Relaxed structures: TiV5W2

In TiV5W2, every W atom was replaced by Cr or Mo. Each began in the structure of TiV5W2, and the atoms and the lattice relaxed within its symmetry.

TiV5W2 (I4/mmm), relaxed in PBEsol:
{"group": "I4/mmm", "cell": {"a": 6.072, "c": 6.068}, "sites": [["Ti", "2a", 0, 0, 0], ["V", "2b", 0, 0, 0.5], ["V", "8f", 0.25, 0.25, 0.25], ["W", "4c", 0, 0.5, 0]]}

TiV5W2 (I4/mmm), relaxed in r2SCAN+rVV10:
{"group": "I4/mmm", "cell": {"a": 6.102, "c": 6.095}, "sites": [["Ti", "2a", 0, 0, 0], ["V", "2b", 0, 0, 0.5], ["V", "8f", 0.25, 0.25, 0.25], ["W", "4c", 0, 0.5, 0]]}

TiV5Cr2 (I4/mmm), relaxed in PBEsol:
{"group": "I4/mmm", "cell": {"a": 5.892, "c": 5.891}, "sites": [["Cr", "4c", 0, 0.5, 0], ["Ti", "2a", 0, 0, 0], ["V", "2b", 0, 0, 0.5], ["V", "8f", 0.25, 0.25, 0.25]]}

TiV5Mo2 (I4/mmm), relaxed in PBEsol:
{"group": "I4/mmm", "cell": {"a": 6.05, "c": 6.059}, "sites": [["Mo", "4c", 0, 0.5, 0], ["Ti", "2a", 0, 0, 0], ["V", "2b", 0, 0, 0.5], ["V", "8f", 0.25, 0.25, 0.25]]}

TiV5Mo2 (I4/mmm), relaxed in r2SCAN+rVV10:
{"group": "I4/mmm", "cell": {"a": 6.083, "c": 6.096}, "sites": [["Mo", "4c", 0, 0.5, 0], ["Ti", "2a", 0, 0, 0], ["V", "2b", 0, 0, 0.5], ["V", "8f", 0.25, 0.25, 0.25]]}

TiV5Cr2 (I4/mmm), held on the lattice of TiV5W2, spin-polarized, relaxed in r2SCAN (doubtful):
{"group": "I4/mmm", "cell": {"a": 6.117, "c": 6.111}, "sites": [["Cr", "4c", 0, 0.5, 0], ["Ti", "2a", 0, 0, 0], ["V", "2b", 0, 0, 0.5], ["V", "8f", 0.25, 0.25, 0.25]]}

TiV5Cr2 (I4/mmm), held on the lattice of TiV5W2, spin-polarized, relaxed in PBEsol:
{"group": "I4/mmm", "cell": {"a": 6.072, "c": 6.068}, "sites": [["Cr", "4c", 0, 0.5, 0], ["Ti", "2a", 0, 0, 0], ["V", "2b", 0, 0, 0.5], ["V", "8f", 0.25, 0.25, 0.25]]}

TiV5Cr2 (I4/mmm), held on the lattice of TiV5W2, spin-polarized, relaxed in r2SCAN+rVV10 (doubtful):
{"group": "I4/mmm", "cell": {"a": 6.102, "c": 6.095}, "sites": [["Cr", "4c", 0, 0.5, 0], ["Ti", "2a", 0, 0, 0], ["V", "2b", 0, 0, 0.5], ["V", "8f", 0.25, 0.25, 0.25]]}
